Trigonal CsRbH2 from first principles

The starting structure is a calculated one from the Alexandria database (agm005112874).

We optimised the atoms and lattice with plane-wave r2SCAN in our DFT code, keeping the symmetry. We then ran RPA@r2SCAN (VASP) on the result. For comparison we relaxed it with the hybrid HSE06 (our DFT code) and PBEsol (VASP).

Computing times, on virtual CPUs of a shared AMD EPYC server
Method | k-points | One run
r2SCAN (our DFT code) | 8×8×8 | 31 s on 1 CPU
PBEsol (VASP) | 8×8×8 | not given
SCAN (GPAW) | 8×8×8 | not given
mBEEF (VASP) | 8×8×8 | not given
B3LYP (VASP) | 4×4×4 | not given
HSE06 (our DFT code) | 4×4×4 | 25 s on 1 CPU
RPA@r2SCAN (VASP) | n/a | not given
One run is the wall time to compute the 4-atom cell from scratch, at fixed geometry with those k-points, plus any analysis of its bands, orbitals and charges, which differs between methods. Semilocal runs correct the energies, forces and stresses of B3LYP (VASP) and HSE06 (our DFT code) for a coarse k-mesh, and a single run's time leaves them out. The RPA's time for a cell covers about twenty starts of its program, on the primitive cell and several k-meshes, which count as one run.

The RPA's numerical error is about 5 meV per atom in a crystal with a clear gap and 15 in one without, or at times three times that, so it doesn't resolve smaller differences. The HSE06 k-mesh is coarse, which can put its gap about 0.05 eV off.

data_CsRbH2
_symmetry_space_group_name_H-M 'R3m'
_symmetry_Int_Tables_number 160
_cell_length_a 4.26
_cell_length_b 4.26
_cell_length_c 22.342
_cell_angle_alpha 90
_cell_angle_beta 90
_cell_angle_gamma 120
loop_
_atom_site_label
_atom_site_fract_x
_atom_site_fract_y
_atom_site_fract_z
H1 0 0 0.5802
H2 0 0 0.7562
Rb1 0 0 0.1694
Cs1 0 0 0.0002

Cs has 6 H at 3.13 to 3.17 Å; Rb has 6 H at 3.01 to 3.04 Å.

Property | r2SCAN | HSE06 | PBEsol | RPA@r2SCAN
Band gap (eV) | 3.08 | 3.60 | 2.43 | n/a
Formation energy (eV/atom) | −0.246 | −0.163 | −0.178 | −0.252
Volume per atom (Å³) | 29.26 | 29.66 | 27.84 | n/a
Mean static permittivity | 7.5 | n/a | 8.1 | n/a
Bulk modulus (GPa) | n/a | 11 | 11 | n/a
Harmonic-mean electron mass (m_e) | 0.467 | 0.454 | 0.429 | n/a
Harmonic-mean hole mass (m_e) | 0.89 | 0.86 | 0.72 | n/a

In r2SCAN the gap is direct; the valence edge is mainly H s; the conduction edge is mainly Cs s and Rb s. mBEEF in the program VASP disagrees on the harmonic-mean hole mass, giving 1.13 m_e. The cohesive energies that follow leave out zero-point motion and spin-orbit coupling. Auxiliary-field quantum Monte Carlo (AFQMC, in our DFT code with VASP) gives a cohesive energy of 1.80 ± 0.05 eV/atom at the r2SCAN geometry, while PBEsol gives 1.73, r2SCAN gives 1.77, Hartree-Fock gives 1.17 and the RPA on Hartree-Fock's orbitals gives 1.67.

At 0 K, r2SCAN finds no imaginary vibration at the zone centre.